Magnetic moments of Er2GdY3Al18 (R3m)

The starting structure is that of ErYAl6 (R3m), with the Er on one of its sites replaced by Gd.

Method
VASP relaxed the atoms and the lattice in PBE+U, with PBE PAW potentials (Al, Y_sv, Gd, Er_3), a 520 eV cutoff, Gaussian smearing of 0.1 eV, U = 6 eV on Gd f and 5×5×5 k-points along the computed cell's own vectors. The spins are collinear and spin–orbit coupling is left out, so no moment has an orbital part. An atom's moment is the part within a sphere round it, so the atoms' moments needn't add up to the cell's.

Computing times, on virtual CPUs of a shared server
Method | k-points | Work | Runs | Total CPU time
PBE+U (VASP) | 5×5×5 | 1 cell of 24 atoms, relaxed | 3 | 2 h
A total includes any relaxation, mostly from another method's geometry, and further runs for band edges, spin states, other properties or references, whose cells and meshes can differ.

The 4f electrons of Er are frozen in the core, as in Er³⁺, so no computed moment includes theirs. By Hund's rules the free ion has 9 μB, from spin and orbit together, and a crystal's field can lower that. The PBE+U formation energy is against the pure elements, each relaxed by the same method, and has no fitted corrections. In a test on known compounds, such values lay typically 0.05 eV per atom from measured enthalpies, and over 0.18 in one case of ten. It doesn't show whether the crystal is stable against other compounds.

Structure
The crystal is trigonal, R3m (No. 160, hexagonal axes), with a = 6.186 Å, c = 42.301 Å. These and the sites are of the conventional cell, and the computed one has 24 atoms.

Element | Site | Position | Spin moment in PBE+U, without the 4f electrons of Er (μB)
Al | 9b | 0.5196, 0.0393, 0.1111 | 0.00
Al | 9b | 0.2946, 0.1473, 0.2785 | 0.00
Al | 9b | 0.3720, 0.1860, 0.0548 | 0.00
Al | 9b | 0.1466, 0.2933, 0.2220 | 0.00
Al | 9b | 0.0015, 0.5008, 0.0002 | 0.00
Al | 9b | 0.3337, 0.1669, 0.1666 | 0.00
Y | 3a | 0, 0, 0.8910 | −0.01
Y | 3a | 0, 0, 0.1089 | −0.01
Y | 3a | 0, 0, 0.6093 | −0.01
Gd | 3a | 0, 0, 0.5000 | 6.92
Er | 3a | 0, 0, 0.0000 | 0.00
Er | 3a | 0, 0, 0.3909 | −0.01

Results
Property | Method and value
Net spin moment of the 24-atom cell, without the 4f electrons of Er | PBE+U gives 7.06 μB
Formation energy | PBE+U gives −0.428 eV/atom
Volume | PBE+U gives 19.47 Å³ per atom

In PBE+U the state given has parallel spins, and no gap or one of under 0.1 eV. Its spins started with sizes of 7 μB on Gd. The crystal was relaxed from a start with parallel spins. No other order was tried, so the true one is left open. The relaxation kept the symmetry of the atoms and their starting spins. Any distortions of under 0.02 Å were then averaged out.